Relaxed structures from a DFT study of Re on Al's site in Al2O3 (R-3c)

They can include metastable forms and reference structures, such as a clean host or a free molecule. Learned potentials proposed many of the starting structures, and made any amorphous part.

A periodic cell (Al31O48Re, charge +4), relaxed in r2SCAN:
80
Lattice="-4.7595 -8.2436 0 -9.5189 0 0 -4.7595 -2.7479 -8.6638" pbc="T T T"
Al -9.587 -8.162 -8.496
Al -7.172 -4.225 -8.496
Al -11.791 -4.104 -8.495
Al -14.275 -8.246 -8.436
O -13.331 -9.636 -7.594
O -8.711 -9.64 -7.577
O -15.952 -8.366 -7.595
O -11.187 -8.389 -7.567
O -8.808 -6.767 -7.597
O -13.545 -6.73 -7.596
O -10.971 -5.475 -7.598
O -6.175 -5.496 -7.568
O -8.77 -4.247 -7.597
O -13.508 -4.121 -7.576
O -6.33 -2.717 -7.58
O -11.187 -2.602 -7.569
Al -7.181 -6.872 -6.749
Al -11.875 -6.833 -6.748
Al -9.494 -2.787 -6.748
Re -4.753 -2.749 -6.672
Al -9.517 -5.497 -6.259
Al -16.484 -9.549 -6.227
Al -12.038 -9.506 -6.226
Al -14.302 -5.679 -6.226
O -7.895 -8.181 -5.452
O -12.651 -5.562 -5.451
O -8.004 -2.752 -5.454
O -14.929 -9.735 -5.399
O -10.288 -9.735 -5.413
O -12.66 -8.069 -5.4
O -15.238 -6.934 -5.4
O -10.452 -6.866 -5.424
O -7.863 -5.625 -5.424
O -5.47 -4.051 -5.424
O -10.235 -4.001 -5.425
O -12.791 -2.713 -5.423
Al -14.276 -8.245 -4.512
Al -9.501 -8.173 -4.541
Al -11.843 -4.172 -4.54
Al -7.207 -4.146 -4.54
Al -11.902 -6.879 -4.077
Al -7.127 -6.873 -4.076
Al -9.521 -2.741 -4.077
Al -4.76 -2.746 -3.818
O -10.962 -8.252 -3.264
O -8.77 -6.982 -3.251
O -11.177 -5.4 -3.251
O -6.409 -5.371 -3.265
O -8.604 -4.109 -3.25
O -3.833 -4.146 -3.258
O -11.179 -2.869 -3.263
O -6.431 -2.855 -3.254
O -4.007 -1.248 -3.255
O -6.212 -8.25 -3.235
O -13.551 -6.982 -3.235
O -8.786 -1.26 -3.235
Al -9.517 -5.498 -2.431
Al -4.772 -5.519 -2.425
Al -7.149 -1.353 -2.424
Al -2.35 -1.378 -2.423
Al -14.276 -8.244 -1.908
Al -9.491 -8.238 -1.92
Al -11.903 -4.149 -1.92
Al -7.156 -4.103 -1.92
O -7.838 -8.371 -1.065
O -12.621 -8.333 -1.05
O -10.204 -6.763 -1.095
O -5.509 -6.768 -1.052
O -12.843 -5.514 -1.067
O -8.077 -5.46 -1.094
O -10.268 -4.271 -1.095
O -5.5 -4.219 -1.11
O -3.114 -2.66 -1.109
O -7.87 -2.608 -1.065
O -10.42 -1.39 -1.051
O -5.658 -1.371 -1.109
Al -11.822 -6.847 -0.326
Al -7.192 -6.819 -0.324
Al -9.535 -2.825 -0.326
Al -4.757 -2.75 -0.247

A periodic cell (Al31O48Re, charge +2, atomic moments summing to 1.9 μB), relaxed in r2SCAN:
80
Lattice="-4.7595 -8.2436 0 -9.5189 0 0 -4.7595 -2.7479 -8.6638" pbc="T T T"
Al -9.554 -8.188 -8.469
Al -7.167 -4.189 -8.47
Al -11.832 -4.12 -8.467
Al -14.276 -8.245 -8.431
O -13.354 -9.623 -7.586
O -8.603 -9.569 -7.625
O -15.93 -8.352 -7.587
O -11.174 -8.378 -7.571
O -13.541 -6.762 -7.588
O -8.794 -6.757 -7.592
O -10.968 -5.494 -7.591
O -6.194 -5.496 -7.574
O -13.495 -4.265 -7.624
O -8.785 -4.241 -7.591
O -6.447 -2.679 -7.618
O -11.181 -2.62 -7.572
Al -11.881 -6.856 -6.744
Al -7.157 -6.866 -6.745
Al -9.509 -2.771 -6.745
Re -4.764 -2.748 -6.714
Al -14.278 -5.608 -6.252
Al -9.516 -5.497 -6.26
Al -16.553 -9.567 -6.246
Al -11.989 -9.554 -6.243
O -14.967 -9.732 -5.406
O -10.296 -9.71 -5.371
O -7.878 -8.152 -5.431
O -12.644 -8.101 -5.404
O -15.215 -6.901 -5.407
O -10.444 -6.866 -5.42
O -12.632 -5.591 -5.429
O -7.864 -5.614 -5.42
O -5.476 -4.061 -5.381
O -10.241 -4.008 -5.422
O -8.036 -2.752 -5.432
O -12.784 -2.717 -5.383
Al -14.276 -8.243 -4.541
Al -9.505 -8.196 -4.549
Al -11.863 -4.156 -4.55
Al -7.182 -4.136 -4.548
Al -11.9 -6.875 -4.085
Al -7.13 -6.872 -4.087
Al -9.519 -2.743 -4.086
Al -4.761 -2.745 -3.914
O -10.968 -8.244 -3.252
O -8.779 -6.979 -3.252
O -11.17 -5.392 -3.251
O -6.412 -5.379 -3.254
O -8.601 -4.117 -3.252
O -11.172 -2.865 -3.255
O -6.213 -8.246 -3.246
O -13.549 -6.981 -3.244
O -3.833 -4.134 -3.246
O -6.422 -2.859 -3.242
O -8.787 -1.261 -3.246
O -4.019 -1.252 -3.243
Al -9.516 -5.497 -2.418
Al -4.765 -5.512 -2.417
Al -7.147 -1.362 -2.414
Al -2.36 -1.373 -2.417
Al -14.276 -8.245 -1.919
Al -9.507 -8.239 -1.92
Al -11.896 -4.133 -1.921
Al -7.146 -4.117 -1.921
O -7.857 -8.364 -1.082
O -12.621 -8.348 -1.073
O -10.228 -6.759 -1.089
O -5.498 -6.762 -1.072
O -12.828 -5.501 -1.085
O -8.068 -5.482 -1.09
O -10.254 -4.251 -1.09
O -5.493 -4.227 -1.095
O -7.864 -2.63 -1.086
O -3.113 -2.649 -1.097
O -10.434 -1.385 -1.075
O -5.668 -1.373 -1.096
Al -11.86 -6.857 -0.287
Al -7.17 -6.846 -0.286
Al -9.519 -2.787 -0.286
Al -4.759 -2.749 -0.243

A periodic cell (Al31O48Re, atomic moments summing to 1.9 μB), relaxed in r2SCAN:
80
Lattice="-4.7595 -8.2436 0 -9.5189 0 0 -4.7595 -2.7479 -8.6638" pbc="T T T"
Al -14.272 -8.247 -8.427
Al -9.524 -8.213 -8.436
Al -7.164 -4.152 -8.45
Al -11.862 -4.127 -8.449
O -13.462 -4.4 -7.65
O -13.379 -9.61 -7.582
O -8.499 -9.47 -7.637
O -11.167 -8.362 -7.58
O -15.894 -8.328 -7.583
O -13.539 -6.798 -7.582
O -8.782 -6.738 -7.589
O -10.964 -5.507 -7.59
O -6.209 -5.49 -7.58
O -8.801 -4.234 -7.589
O -11.166 -2.632 -7.584
O -6.561 -2.632 -7.643
Al -11.892 -6.872 -6.744
Al -7.136 -6.865 -6.742
Al -9.517 -2.751 -6.743
Re -4.769 -2.766 -6.726
Al -16.622 -9.589 -6.278
Al -11.933 -9.6 -6.261
Al -14.266 -5.535 -6.262
Al -9.517 -5.495 -6.264
O -14.994 -9.728 -5.412
O -12.635 -8.122 -5.409
O -7.866 -8.131 -5.414
O -15.202 -6.884 -5.41
O -10.44 -6.859 -5.415
O -12.619 -5.605 -5.415
O -7.872 -5.614 -5.414
O -10.243 -4.012 -5.417
O -8.057 -2.753 -5.416
O -10.313 -9.667 -5.329
O -5.506 -4.123 -5.311
O -12.748 -2.715 -5.349
Al -14.277 -8.244 -4.566
Al -9.512 -8.211 -4.558
Al -11.877 -4.138 -4.557
Al -7.169 -4.136 -4.551
Al -11.901 -6.873 -4.093
Al -7.13 -6.873 -4.093
Al -9.518 -2.742 -4.095
Al -4.77 -2.748 -4.028
O -8.787 -6.978 -3.256
O -11.164 -5.385 -3.258
O -8.603 -4.126 -3.257
O -10.98 -8.23 -3.231
O -6.213 -8.246 -3.247
O -13.549 -6.982 -3.248
O -6.419 -5.4 -3.226
O -3.831 -4.12 -3.241
O -11.157 -2.86 -3.238
O -6.416 -2.867 -3.235
O -8.79 -1.261 -3.249
O -4.031 -1.258 -3.243
Al -9.518 -5.498 -2.412
Al -4.753 -5.502 -2.408
Al -7.144 -1.376 -2.411
Al -2.376 -1.369 -2.413
Al -14.276 -8.245 -1.915
Al -9.524 -8.243 -1.928
Al -11.893 -4.117 -1.929
Al -7.134 -4.132 -1.927
O -12.624 -8.358 -1.077
O -7.88 -8.359 -1.111
O -10.244 -6.757 -1.091
O -5.484 -6.76 -1.074
O -12.811 -5.482 -1.113
O -8.064 -5.498 -1.092
O -10.245 -4.242 -1.094
O -5.484 -4.233 -1.086
O -7.857 -2.654 -1.117
O -3.112 -2.639 -1.09
O -10.439 -1.379 -1.077
O -5.675 -1.378 -1.09
Al -7.158 -6.871 -0.266
Al -11.888 -6.849 -0.26
Al -9.501 -2.777 -0.266
Al -4.758 -2.75 -0.241

A periodic cell (Al31O48Re, charge -2), relaxed in r2SCAN:
80
Lattice="-4.7595 -8.2436 0 -9.5189 0 0 -4.7595 -2.7479 -8.6638" pbc="T T T"
Al -14.277 -8.244 -8.409
Al -9.529 -8.231 -8.423
Al -11.887 -4.117 -8.422
Al -7.142 -4.135 -8.422
O -8.478 -9.439 -7.685
O -13.459 -4.42 -7.68
O -6.619 -2.619 -7.683
O -13.398 -9.599 -7.583
O -15.89 -8.325 -7.585
O -11.172 -8.342 -7.584
O -13.545 -6.806 -7.585
O -8.781 -6.738 -7.579
O -10.965 -5.51 -7.578
O -6.225 -5.503 -7.583
O -8.808 -4.233 -7.578
O -11.159 -2.638 -7.584
Al -11.92 -6.878 -6.734
Al -7.119 -6.884 -6.733
Al -9.517 -2.724 -6.732
Re -4.755 -2.749 -6.587
Al -16.737 -9.662 -6.273
Al -11.825 -9.661 -6.273
Al -9.518 -5.495 -6.26
Al -14.276 -5.409 -6.273
O -15.001 -9.728 -5.413
O -12.633 -8.129 -5.414
O -7.871 -8.127 -5.407
O -15.2 -6.875 -5.414
O -10.443 -6.844 -5.4
O -12.62 -5.609 -5.406
O -7.888 -5.623 -5.399
O -10.224 -4.021 -5.399
O -8.064 -2.753 -5.406
O -10.38 -9.564 -5.207
O -5.566 -4.209 -5.204
O -12.606 -2.72 -5.203
Al -14.278 -8.243 -4.594
Al -9.507 -8.194 -4.536
Al -11.859 -4.16 -4.533
Al -7.189 -4.137 -4.534
Al -11.909 -6.883 -4.095
Al -7.122 -6.873 -4.095
Al -9.523 -2.732 -4.094
Al -4.757 -2.75 -4.127
O -8.788 -6.967 -3.25
O -6.214 -8.25 -3.248
O -10.995 -8.196 -3.18
O -13.556 -6.98 -3.248
O -11.158 -5.392 -3.25
O -6.441 -5.423 -3.18
O -8.609 -4.127 -3.249
O -3.826 -4.119 -3.219
O -11.117 -2.866 -3.178
O -6.411 -2.87 -3.22
O -8.786 -1.255 -3.248
O -4.039 -1.255 -3.221
Al -9.518 -5.496 -2.393
Al -4.751 -5.492 -2.404
Al -7.139 -1.382 -2.405
Al -2.386 -1.37 -2.405
Al -9.536 -8.251 -1.923
Al -14.278 -8.243 -1.902
Al -11.894 -4.102 -1.921
Al -7.124 -4.133 -1.922
O -12.621 -8.357 -1.081
O -7.897 -8.35 -1.13
O -10.244 -6.754 -1.085
O -5.489 -6.753 -1.082
O -12.8 -5.471 -1.13
O -8.066 -5.496 -1.085
O -10.242 -4.238 -1.084
O -5.481 -4.23 -1.07
O -7.857 -2.664 -1.13
O -3.115 -2.633 -1.07
O -10.445 -1.377 -1.081
O -5.681 -1.38 -1.07
Al -7.167 -6.882 -0.249
Al -11.895 -6.837 -0.248
Al -9.492 -2.764 -0.247
Al -4.759 -2.746 -0.223

A periodic cell (Al31O48Re, charge -1, atomic moments summing to 1 μB), relaxed in r2SCAN:
80
Lattice="-4.7595 -8.2436 0 -9.5189 0 0 -4.7595 -2.7479 -8.6638" pbc="T T T"
Al -14.272 -8.244 -8.425
Al -9.521 -8.23 -8.43
Al -11.868 -4.122 -8.447
Al -7.149 -4.133 -8.432
O -8.474 -9.453 -7.663
O -13.452 -4.408 -7.666
O -13.39 -9.604 -7.584
O -15.884 -8.323 -7.588
O -11.172 -8.345 -7.59
O -13.542 -6.801 -7.587
O -8.779 -6.739 -7.592
O -10.961 -5.507 -7.593
O -6.213 -5.491 -7.581
O -8.802 -4.234 -7.588
O -11.158 -2.636 -7.594
O -6.584 -2.615 -7.642
Al -11.904 -6.866 -6.746
Al -7.128 -6.873 -6.742
Al -9.52 -2.743 -6.741
Re -4.737 -2.774 -6.646
Al -16.665 -9.615 -6.289
Al -11.914 -9.611 -6.275
Al -14.275 -5.476 -6.265
Al -9.518 -5.498 -6.268
O -14.992 -9.725 -5.421
O -12.639 -8.122 -5.416
O -7.87 -8.131 -5.417
O -15.203 -6.884 -5.416
O -10.444 -6.854 -5.415
O -12.62 -5.605 -5.414
O -7.885 -5.623 -5.41
O -10.233 -4.017 -5.413
O -8.064 -2.75 -5.412
O -10.349 -9.625 -5.31
O -5.549 -4.185 -5.254
O -12.657 -2.706 -5.288
Al -14.282 -8.243 -4.579
Al -9.516 -8.214 -4.559
Al -11.866 -4.143 -4.549
Al -7.185 -4.143 -4.548
Al -11.905 -6.876 -4.099
Al -7.13 -6.877 -4.097
Al -4.772 -2.766 -4.111
Al -9.52 -2.738 -4.099
O -13.552 -6.982 -3.252
O -8.79 -6.979 -3.257
O -11.161 -5.389 -3.259
O -8.607 -4.129 -3.258
O -8.79 -1.258 -3.252
O -6.215 -8.25 -3.249
O -10.987 -8.222 -3.223
O -6.434 -5.416 -3.203
O -3.827 -4.118 -3.242
O -11.136 -2.863 -3.213
O -6.412 -2.87 -3.24
O -4.041 -1.265 -3.245
Al -9.519 -5.5 -2.408
Al -4.75 -5.496 -2.412
Al -7.141 -1.384 -2.418
Al -2.385 -1.373 -2.414
Al -14.276 -8.245 -1.907
Al -9.528 -8.249 -1.935
Al -11.892 -4.109 -1.931
Al -7.127 -4.135 -1.93
O -12.617 -8.36 -1.09
O -7.885 -8.356 -1.12
O -10.245 -6.757 -1.096
O -5.483 -6.757 -1.079
O -12.803 -5.476 -1.131
O -8.065 -5.499 -1.091
O -10.241 -4.238 -1.094
O -5.48 -4.234 -1.085
O -7.854 -2.66 -1.13
O -3.109 -2.635 -1.085
O -10.44 -1.376 -1.078
O -5.675 -1.381 -1.088
Al -7.154 -6.876 -0.257
Al -11.894 -6.843 -0.262
Al -9.492 -2.768 -0.258
Al -4.754 -2.751 -0.24

A periodic cell (Al31O48Re, charge +1, atomic moments summing to 2.9 μB), relaxed in r2SCAN:
80
Lattice="-4.7595 -8.2436 0 -9.5189 0 0 -4.7595 -2.7479 -8.6638" pbc="T T T"
Al -9.536 -8.202 -8.457
Al -7.165 -4.162 -8.457
Al -11.849 -4.128 -8.456
Al -14.276 -8.245 -8.432
O -13.375 -9.614 -7.584
O -8.54 -9.513 -7.62
O -11.171 -8.367 -7.579
O -15.912 -8.339 -7.585
O -13.541 -6.78 -7.584
O -8.788 -6.749 -7.592
O -10.966 -5.502 -7.592
O -6.202 -5.494 -7.579
O -13.483 -4.334 -7.619
O -8.795 -4.239 -7.591
O -11.176 -2.626 -7.579
O -6.527 -2.642 -7.621
Al -11.884 -6.865 -6.744
Al -7.148 -6.864 -6.744
Al -9.516 -2.763 -6.744
Re -4.756 -2.75 -6.721
Al -16.584 -9.57 -6.258
Al -11.973 -9.581 -6.258
Al -14.27 -5.583 -6.258
Al -9.517 -5.497 -6.262
O -14.98 -9.729 -5.408
O -10.309 -9.694 -5.363
O -12.64 -8.115 -5.408
O -7.872 -8.138 -5.419
O -15.208 -6.894 -5.408
O -10.441 -6.867 -5.419
O -12.625 -5.602 -5.418
O -7.868 -5.614 -5.419
O -5.488 -4.087 -5.362
O -10.242 -4.012 -5.419
O -8.053 -2.753 -5.418
O -12.752 -2.711 -5.362
Al -14.276 -8.245 -4.55
Al -9.51 -8.208 -4.554
Al -11.868 -4.147 -4.553
Al -7.173 -4.137 -4.553
Al -11.901 -6.874 -4.09
Al -7.133 -6.874 -4.09
Al -9.517 -2.744 -4.09
Al -4.756 -2.749 -3.979
O -8.786 -6.978 -3.254
O -11.165 -5.389 -3.253
O -8.6 -4.123 -3.253
O -10.975 -8.24 -3.245
O -6.213 -8.245 -3.245
O -13.548 -6.983 -3.245
O -6.413 -5.389 -3.245
O -3.829 -4.128 -3.245
O -11.161 -2.862 -3.244
O -6.415 -2.864 -3.245
O -8.788 -1.262 -3.245
O -4.027 -1.255 -3.246
Al -9.517 -5.497 -2.413
Al -4.757 -5.506 -2.414
Al -7.145 -1.372 -2.414
Al -2.37 -1.371 -2.414
Al -14.276 -8.245 -1.915
Al -9.518 -8.24 -1.925
Al -11.892 -4.124 -1.925
Al -7.14 -4.126 -1.926
O -12.624 -8.354 -1.071
O -7.873 -8.361 -1.099
O -10.239 -6.758 -1.091
O -5.49 -6.761 -1.072
O -12.818 -5.489 -1.099
O -8.064 -5.492 -1.091
O -10.247 -4.242 -1.091
O -5.488 -4.231 -1.093
O -7.859 -2.642 -1.099
O -3.11 -2.643 -1.092
O -10.436 -1.378 -1.072
O -5.674 -1.376 -1.093
Al -11.877 -6.853 -0.272
Al -7.162 -6.864 -0.272
Al -9.51 -2.775 -0.272
Al -4.758 -2.749 -0.245

A periodic cell (Al31O48Re, charge +3, atomic moments summing to 1 μB), relaxed in r2SCAN:
80
Lattice="-4.7595 -8.2436 0 -9.5189 0 0 -4.7595 -2.7479 -8.6638" pbc="T T T"
Al -9.567 -8.185 -8.483
Al -7.168 -4.198 -8.471
Al -11.799 -4.108 -8.491
Al -14.271 -8.24 -8.434
O -13.348 -9.626 -7.59
O -8.64 -9.604 -7.587
O -15.935 -8.356 -7.591
O -11.178 -8.381 -7.568
O -8.803 -6.766 -7.594
O -13.544 -6.727 -7.59
O -10.974 -5.481 -7.595
O -6.179 -5.494 -7.564
O -8.782 -4.247 -7.592
O -13.517 -4.136 -7.625
O -6.41 -2.693 -7.603
O -11.175 -2.611 -7.577
Al -7.171 -6.871 -6.746
Al -11.879 -6.843 -6.747
Al -9.503 -2.778 -6.745
Re -4.752 -2.753 -6.693
Al -9.518 -5.497 -6.259
Al -16.527 -9.559 -6.239
Al -12.019 -9.532 -6.245
Al -14.302 -5.648 -6.221
O -14.954 -9.734 -5.403
O -10.289 -9.741 -5.409
O -7.89 -8.164 -5.439
O -12.653 -8.086 -5.406
O -15.231 -6.923 -5.399
O -10.45 -6.869 -5.423
O -12.647 -5.572 -5.442
O -7.866 -5.622 -5.422
O -5.483 -4.054 -5.388
O -10.24 -4.006 -5.422
O -12.777 -2.712 -5.405
O -8.025 -2.749 -5.44
Al -14.277 -8.25 -4.526
Al -9.502 -8.187 -4.543
Al -11.855 -4.161 -4.544
Al -7.199 -4.142 -4.545
Al -11.902 -6.877 -4.083
Al -7.131 -6.875 -4.079
Al -9.522 -2.742 -4.082
Al -4.757 -2.761 -3.871
O -10.963 -8.252 -3.265
O -8.776 -6.983 -3.251
O -11.173 -5.398 -3.252
O -6.411 -5.376 -3.259
O -11.175 -2.868 -3.256
O -6.425 -2.857 -3.25
O -4.015 -1.257 -3.254
O -6.213 -8.25 -3.239
O -13.55 -6.983 -3.243
O -8.603 -4.114 -3.249
O -3.828 -4.145 -3.245
O -8.787 -1.261 -3.241
Al -9.516 -5.499 -2.423
Al -4.769 -5.519 -2.418
Al -7.146 -1.359 -2.425
Al -2.355 -1.378 -2.415
Al -14.275 -8.244 -1.914
Al -9.498 -8.239 -1.921
Al -11.899 -4.142 -1.919
Al -7.15 -4.112 -1.919
O -7.85 -8.369 -1.076
O -12.613 -8.337 -1.068
O -10.215 -6.761 -1.095
O -5.5 -6.764 -1.066
O -12.832 -5.509 -1.073
O -8.068 -5.473 -1.087
O -10.258 -4.26 -1.091
O -5.495 -4.224 -1.1
O -3.108 -2.655 -1.096
O -7.866 -2.616 -1.074
O -10.427 -1.387 -1.067
O -5.659 -1.376 -1.107
Al -11.836 -6.85 -0.304
Al -7.174 -6.841 -0.297
Al -9.53 -2.802 -0.31
Al -4.753 -2.752 -0.245

A periodic cell (Al75O114Re, charge +4), relaxed in r2SCAN:
190
Lattice="7.1392 9.6176 4.3319 11.8987 -1.3739 -4.3319 -4.7595 10.9915 -4.3319" pbc="T T T"
O 7.915 8.255 -7.581
O 5.571 9.63 -7.58
O 7.932 10.972 -7.579
Re 7.141 9.617 -6.658
Al 7.123 6.688 -6.235
Al 4.612 11.097 -6.234
Al 9.685 11.068 -6.235
O 8.765 6.807 -5.452
O 3.893 9.616 -5.452
O 8.762 12.431 -5.452
O 8.775 4.265 -5.431
O 6.194 5.448 -5.396
O 10.959 5.52 -5.424
O 4.044 6.757 -5.427
O 6.431 8.311 -5.418
O 1.681 8.359 -5.424
O 11.165 8.367 -5.427
O 8.626 9.658 -5.417
O 1.686 10.879 -5.431
O 6.363 10.883 -5.413
O 11.223 10.884 -5.396
O 4.002 12.521 -5.396
O 6.21 13.73 -5.426
O 10.958 13.711 -5.431
O 8.779 14.975 -5.424
Al 7.139 4.093 -4.551
Al 11.897 4.157 -4.59
Al 0.032 8.229 -4.59
Al 2.356 12.381 -4.551
Al 11.925 12.38 -4.551
Al 9.491 16.469 -4.59
Al 4.684 8.219 -4.522
Al 9.579 8.191 -4.523
Al 7.156 12.444 -4.523
Al 11.824 1.471 -4.174
Al -2.257 9.635 -4.175
Al 11.853 17.748 -4.175
Al 4.75 5.476 -4.075
Al 9.512 5.474 -4.089
Al 2.365 9.636 -4.089
Al 11.921 9.619 -4.076
Al 9.543 13.744 -4.089
Al 4.748 13.758 -4.075
Al 7.139 9.62 -3.802
O 8.093 -0.028 -3.272
O 7.872 2.849 -3.25
O 12.608 2.847 -3.262
O 10.44 4.113 -3.264
O 3.106 5.388 -3.251
O 7.866 5.382 -3.258
O 12.622 5.377 -3.258
O 0.725 6.991 -3.257
O 5.488 6.994 -3.263
O 10.241 6.967 -3.251
O 8.065 8.221 -3.255
O 12.82 8.24 -3.251
O -1.458 8.269 -3.263
O 3.292 8.258 -3.25
O 0.722 9.513 -3.264
O 5.466 9.515 -3.254
O 10.238 9.5 -3.263
O 3.108 11.108 -3.258
O 7.888 11.119 -3.254
O 0.911 12.369 -3.25
O 5.693 12.36 -3.263
O 10.446 12.365 -3.258
O -1.69 13.616 -3.272
O 7.885 13.631 -3.251
O 12.636 13.637 -3.25
O 5.494 15.226 -3.251
O 10.258 15.229 -3.264
O 15.017 15.266 -3.273
O 8.072 16.487 -3.257
O 10.27 17.739 -3.262
O 10.23 1.22 -3.237
O 5.684 4.118 -3.24
O -1.678 11.142 -3.238
O 12.631 11.107 -3.24
O 3.105 13.629 -3.24
O 12.868 16.493 -3.238
Al 4.764 2.75 -2.417
Al 9.51 2.782 -2.401
Al 14.255 2.771 -2.428
Al 7.13 6.839 -2.388
Al -2.347 6.88 -2.428
Al 2.371 6.868 -2.409
Al 11.906 6.863 -2.409
Al 0.035 10.983 -2.401
Al 4.737 11.017 -2.387
Al 9.552 11 -2.388
Al 14.275 10.995 -2.417
Al 2.38 15.109 -2.418
Al 7.143 15.123 -2.409
Al 11.874 15.089 -2.401
Al 9.512 19.204 -2.428
Al 4.796 -0.002 -1.956
Al 16.643 12.398 -1.956
Al -0.019 16.458 -1.956
Al 2.378 4.132 -1.934
Al 7.135 4.119 -1.913
Al 11.888 4.127 -1.934
Al 4.744 8.236 -1.889
Al 9.535 8.235 -1.889
Al 14.272 8.237 -1.934
Al 0.01 8.251 -1.934
Al 2.38 12.372 -1.913
Al 7.14 12.384 -1.889
Al 11.905 12.363 -1.913
Al 4.77 16.485 -1.934
Al 9.521 16.476 -1.934
O 4.07 1.479 -1.101
O 1.433 2.738 -1.073
O 6.216 2.753 -1.08
O -0.748 4.031 -1.104
O 4.019 3.999 -1.08
O 8.791 4.021 -1.084
O 1.641 5.609 -1.092
O 6.406 5.609 -1.085
O 11.171 5.606 -1.09
O 15.922 5.58 -1.104
O 3.831 6.865 -1.086
O 8.593 6.872 -1.082
O 13.361 6.86 -1.092
O 1.65 8.134 -1.09
O 6.412 8.14 -1.094
O 11.178 8.129 -1.086
O 15.952 8.115 -1.073
O 4.035 9.733 -1.082
O 8.784 9.727 -1.094
O 13.566 9.725 -1.08
O 1.466 10.987 -1.084
O 6.224 10.988 -1.094
O 10.979 10.987 -1.085
O 15.724 11.028 -1.101
O 8.792 12.25 -1.082
O 4.035 12.259 -1.085
O 13.547 12.251 -1.08
O 11.162 13.847 -1.084
O 1.656 13.851 -1.08
O 6.41 13.86 -1.086
O 3.834 15.13 -1.08
O 8.599 15.115 -1.09
O 1.627 16.347 -1.101
O 6.418 16.385 -1.092
O 4.035 18.001 -1.073
O 6.245 19.243 -1.104
Al 2.457 1.404 -0.337
Al 4.752 5.492 -0.255
Al 11.908 9.614 -0.255
Al 16.595 9.669 -0.336
Al 4.76 13.749 -0.255
Al 2.368 17.78 -0.337
Al 9.522 5.499 -0.244
Al 2.382 9.614 -0.244
Al 7.14 9.618 -0.238
Al 9.516 13.74 -0.244
Al 4.777 2.763 0.228
Al 2.374 6.87 0.233
Al 7.141 6.865 0.243
Al 11.902 6.865 0.232
Al 4.755 10.994 0.243
Al 9.524 10.996 0.243
Al 14.259 10.999 0.228
Al 2.384 15.092 0.228
Al 7.143 15.119 0.233
O 5.481 4.231 1.077
O 3.294 5.492 1.071
O 8.063 5.502 1.091
O 5.491 6.757 1.08
O 10.252 6.757 1.077
O 3.106 8.354 1.077
O 7.866 8.359 1.091
O 12.636 8.35 1.071
O 5.686 9.619 1.092
O 10.443 9.621 1.08
O 3.114 10.877 1.092
O 7.867 10.877 1.092
O 12.635 10.875 1.077
O 5.487 12.477 1.08
O 10.243 12.475 1.091
O 3.304 13.748 1.078
O 8.062 13.744 1.078
O 5.49 15.012 1.071
Al 4.75 8.237 1.876
Al 9.531 8.239 1.876
Al 7.139 12.378 1.876
Al 7.14 9.618 2.393
O 6.239 8.231 3.281
O 8.792 9.532 3.281
O 6.389 11.092 3.281
